Orthorhombic IrTl2AsO8 from first principles

IrTl2AsO8 was modelled from IrIn2BiO8 (Cmmm) by replacing In by Tl, then replacing Bi by As.

We optimised the atoms and lattice with plane-wave r2SCAN in VASP, keeping the symmetry. We then ran LAK (VASP) on the result. For comparison we relaxed it with PBEsol (VASP) and the machine-learned potential MACE-MPA-0.

Computing times, on virtual CPUs of a shared Intel Xeon server
Method | k-points | One run
r2SCAN (VASP) | 6×6×5 | not given
r2SCAN (GPAW) | 6×6×5 | 6.9 min on 8 CPUs
PBEsol (VASP) | 6×6×5 | not given
LAK (VASP) | 6×6×5 | not given
SCAN+rVV10 (VASP) | 6×6×5 | not given
HSE06 (VASP) | 4×4×3 | not given
MACE-MPA-0 | n/a | under 1 s on 1 CPU
One run is the wall time to compute the 12-atom cell from scratch, at fixed geometry with those k-points, plus any analysis of its bands, orbitals and charges, which differs between methods.

r2SCAN tends to overstate a metal's moments. r2SCAN often misses the gap of magnetic compounds like this one. The density of states is a broadened average over interpolated bands, and can be 20% or more from the value at the Fermi level itself. The spins were started parallel, and another order may lie lower.

{"space_group": "Cmmm (No. 65)", "abc_angstrom": [6.748, 7.058, 6.233], "angles": [90, 90, 90], "sites": [["O", "4g", 0.2702, 0, 0], ["O", "4h", 0.2817, 0, 0.5], ["O", "8n", 0, 0.1684, 0.2366], ["Tl", "4l", 0, 0.5, 0.2443], ["Ir", "2d", 0, 0, 0.5], ["As", "2a", 0, 0, 0]]}

Property | r2SCAN | PBEsol | MACE-MPA-0 | LAK
Formation energy (eV/atom) | −0.888 | −0.844 | −0.905 | n/a
Spin moment per atom (μB) | 0.15 | 0.11 | n/a | 0.16
Volume per atom (Å³) | 12.37 | 12.43 | 13.05 | n/a
Density of states within 0.4 eV of E_F (states/eV per atom) | 0.14 | 0.28 | n/a | 0.07

It has no band gap in r2SCAN, and the states at the Fermi level are mainly O p and Ir d.

At 0 K, MACE-MPA-0 finds a vibration that is very soft or unstable.